Relaxed structures: HfZr2Ru3

A uniaxial stress strained HfZr2Ru3 along [001]. Positive strain is tensile. The atoms and the rest of the lattice relaxed, so that the only stress is the imposed one.

HfZr2Ru3 (P4/mmm), relaxed in OFR2 (VASP):
{"group": "P4/mmm", "cell": {"a": 3.231, "c": 9.698}, "sites": [["Hf", "1a", 0, 0, 0], ["Ru", "1d", 0.5, 0.5, 0.5], ["Ru", "2h", 0.5, 0.5, 0.1641], ["Zr", "2g", 0, 0, 0.3326]]}

HfZr2Ru3 (P4/mmm), relaxed in HSE06 (our DFT code):
{"group": "P4/mmm", "cell": {"a": 3.239, "c": 9.744}, "sites": [["Hf", "1a", 0, 0, 0], ["Ru", "1d", 0.5, 0.5, 0.5], ["Ru", "2h", 0.5, 0.5, 0.1654], ["Zr", "2g", 0, 0, 0.3329]]}

HfZr2Ru3 (P4/mmm), relaxed in AM05 (SIESTA):
{"group": "P4/mmm", "cell": {"a": 3.224, "c": 9.676}, "sites": [["Hf", "1a", 0, 0, 0], ["Ru", "1d", 0.5, 0.5, 0.5], ["Ru", "2h", 0.5, 0.5, 0.1647], ["Zr", "2g", 0, 0, 0.3328]]}

HfZr2Ru3 (P4/mmm), -1.5% uniaxial strain along [001], relaxed in r2SCAN (our DFT code):
{"group": "P4/mmm", "cell": {"a": 3.26, "c": 9.606}, "sites": [["Hf", "1a", 0, 0, 0], ["Ru", "1d", 0.5, 0.5, 0.5], ["Ru", "2h", 0.5, 0.5, 0.1648], ["Zr", "2g", 0, 0, 0.3327]]}

HfZr2Ru3 (P4/mmm), -1.5% uniaxial strain along [001], relaxed in PBEsol (our DFT code):
{"group": "P4/mmm", "cell": {"a": 3.236, "c": 9.53}, "sites": [["Hf", "1a", 0, 0, 0], ["Ru", "1d", 0.5, 0.5, 0.5], ["Ru", "2h", 0.5, 0.5, 0.1651], ["Zr", "2g", 0, 0, 0.3329]]}

HfZr2Ru3 (P4/mmm), -1.5% uniaxial strain along [001], relaxed in OFR2 (VASP):
{"group": "P4/mmm", "cell": {"a": 3.242, "c": 9.552}, "sites": [["Hf", "1a", 0, 0, 0], ["Ru", "1d", 0.5, 0.5, 0.5], ["Ru", "2h", 0.5, 0.5, 0.1643], ["Zr", "2g", 0, 0, 0.3327]]}

HfZr2Ru3 (P4/mmm), -1.5% uniaxial strain along [001], relaxed in HSE06 (our DFT code):
{"group": "P4/mmm", "cell": {"a": 3.249, "c": 9.598}, "sites": [["Hf", "1a", 0, 0, 0], ["Ru", "1d", 0.5, 0.5, 0.5], ["Ru", "2h", 0.5, 0.5, 0.1655], ["Zr", "2g", 0, 0, 0.333]]}

HfZr2Ru3 (P4/mmm), -1.5% uniaxial strain along [001], relaxed in AM05 (SIESTA):
{"group": "P4/mmm", "cell": {"a": 3.235, "c": 9.531}, "sites": [["Hf", "1a", 0, 0, 0], ["Ru", "1d", 0.5, 0.5, 0.5], ["Ru", "2h", 0.5, 0.5, 0.1649], ["Zr", "2g", 0, 0, 0.3329]]}

HfZr2Ru3 (P4/mmm), -3% uniaxial strain along [001], relaxed in r2SCAN (our DFT code):
{"group": "P4/mmm", "cell": {"a": 3.271, "c": 9.46}, "sites": [["Hf", "1a", 0, 0, 0], ["Ru", "1d", 0.5, 0.5, 0.5], ["Ru", "2h", 0.5, 0.5, 0.1649], ["Zr", "2g", 0, 0, 0.3328]]}

HfZr2Ru3 (P4/mmm), -3% uniaxial strain along [001], relaxed in PBEsol (our DFT code):
{"group": "P4/mmm", "cell": {"a": 3.248, "c": 9.385}, "sites": [["Hf", "1a", 0, 0, 0], ["Ru", "1d", 0.5, 0.5, 0.5], ["Ru", "2h", 0.5, 0.5, 0.1652], ["Zr", "2g", 0, 0, 0.3329]]}

HfZr2Ru3 (P4/mmm), -3% uniaxial strain along [001], relaxed in OFR2 (VASP):
{"group": "P4/mmm", "cell": {"a": 3.254, "c": 9.407}, "sites": [["Hf", "1a", 0, 0, 0], ["Ru", "1d", 0.5, 0.5, 0.5], ["Ru", "2h", 0.5, 0.5, 0.1645], ["Zr", "2g", 0, 0, 0.3327]]}

HfZr2Ru3 (P4/mmm), -3% uniaxial strain along [001], relaxed in HSE06 (our DFT code):
{"group": "P4/mmm", "cell": {"a": 3.259, "c": 9.452}, "sites": [["Hf", "1a", 0, 0, 0], ["Ru", "1d", 0.5, 0.5, 0.5], ["Ru", "2h", 0.5, 0.5, 0.1656], ["Zr", "2g", 0, 0, 0.333]]}

HfZr2Ru3 (P4/mmm), -3% uniaxial strain along [001], relaxed in AM05 (SIESTA):
{"group": "P4/mmm", "cell": {"a": 3.247, "c": 9.386}, "sites": [["Hf", "1a", 0, 0, 0], ["Ru", "1d", 0.5, 0.5, 0.5], ["Ru", "2h", 0.5, 0.5, 0.165], ["Zr", "2g", 0, 0, 0.3329]]}

HfZr2Ru3 (P4/mmm), -4.5% uniaxial strain along [001], relaxed in r2SCAN (our DFT code):
{"group": "P4/mmm", "cell": {"a": 3.282, "c": 9.314}, "sites": [["Hf", "1a", 0, 0, 0], ["Ru", "1d", 0.5, 0.5, 0.5], ["Ru", "2h", 0.5, 0.5, 0.1651], ["Zr", "2g", 0, 0, 0.3329]]}

HfZr2Ru3 (P4/mmm), -4.5% uniaxial strain along [001], relaxed in PBEsol (our DFT code):
{"group": "P4/mmm", "cell": {"a": 3.26, "c": 9.24}, "sites": [["Hf", "1a", 0, 0, 0], ["Ru", "1d", 0.5, 0.5, 0.5], ["Ru", "2h", 0.5, 0.5, 0.1653], ["Zr", "2g", 0, 0, 0.333]]}

HfZr2Ru3 (P4/mmm), -4.5% uniaxial strain along [001], relaxed in OFR2 (VASP):
{"group": "P4/mmm", "cell": {"a": 3.265, "c": 9.261}, "sites": [["Hf", "1a", 0, 0, 0], ["Ru", "1d", 0.5, 0.5, 0.5], ["Ru", "2h", 0.5, 0.5, 0.1646], ["Zr", "2g", 0, 0, 0.3328]]}

HfZr2Ru3 (P4/mmm), -4.5% uniaxial strain along [001], relaxed in HSE06 (our DFT code):
{"group": "P4/mmm", "cell": {"a": 3.269, "c": 9.305}, "sites": [["Hf", "1a", 0, 0, 0], ["Ru", "1d", 0.5, 0.5, 0.5], ["Ru", "2h", 0.5, 0.5, 0.1656], ["Zr", "2g", 0, 0, 0.3331]]}

HfZr2Ru3 (P4/mmm), -4.5% uniaxial strain along [001], relaxed in AM05 (SIESTA):
{"group": "P4/mmm", "cell": {"a": 3.26, "c": 9.241}, "sites": [["Hf", "1a", 0, 0, 0], ["Ru", "1d", 0.5, 0.5, 0.5], ["Ru", "2h", 0.5, 0.5, 0.1651], ["Zr", "2g", 0, 0, 0.3329]]}

HfZr2Ru3 (P4/mmm), -4.5% uniaxial strain along [001], other dimensions held, relaxed in r2SCAN (our DFT code):
{"group": "P4/mmm", "cell": {"a": 3.25, "c": 9.314}, "sites": [["Hf", "1a", 0, 0, 0], ["Ru", "1d", 0.5, 0.5, 0.5], ["Ru", "2h", 0.5, 0.5, 0.1651], ["Zr", "2g", 0, 0, 0.3329]]}

HfZr2Ru3 (P4/mmm), -4.5% uniaxial strain along [001], other dimensions held, relaxed in PBEsol (our DFT code):
{"group": "P4/mmm", "cell": {"a": 3.224, "c": 9.24}, "sites": [["Hf", "1a", 0, 0, 0], ["Ru", "1d", 0.5, 0.5, 0.5], ["Ru", "2h", 0.5, 0.5, 0.1653], ["Zr", "2g", 0, 0, 0.333]]}

HfZr2Ru3 (P4/mmm), -4.5% uniaxial strain along [001], other dimensions held, relaxed in OFR2 (VASP):
{"group": "P4/mmm", "cell": {"a": 3.231, "c": 9.261}, "sites": [["Hf", "1a", 0, 0, 0], ["Ru", "1d", 0.5, 0.5, 0.5], ["Ru", "2h", 0.5, 0.5, 0.1646], ["Zr", "2g", 0, 0, 0.3328]]}

HfZr2Ru3 (P4/mmm), -4.5% uniaxial strain along [001], other dimensions held, relaxed in HSE06 (our DFT code):
{"group": "P4/mmm", "cell": {"a": 3.239, "c": 9.305}, "sites": [["Hf", "1a", 0, 0, 0], ["Ru", "1d", 0.5, 0.5, 0.5], ["Ru", "2h", 0.5, 0.5, 0.1656], ["Zr", "2g", 0, 0, 0.3331]]}

HfZr2Ru3 (P4/mmm), -4.5% uniaxial strain along [001], other dimensions held, relaxed in AM05 (SIESTA):
{"group": "P4/mmm", "cell": {"a": 3.224, "c": 9.241}, "sites": [["Hf", "1a", 0, 0, 0], ["Ru", "1d", 0.5, 0.5, 0.5], ["Ru", "2h", 0.5, 0.5, 0.1652], ["Zr", "2g", 0, 0, 0.3329]]}
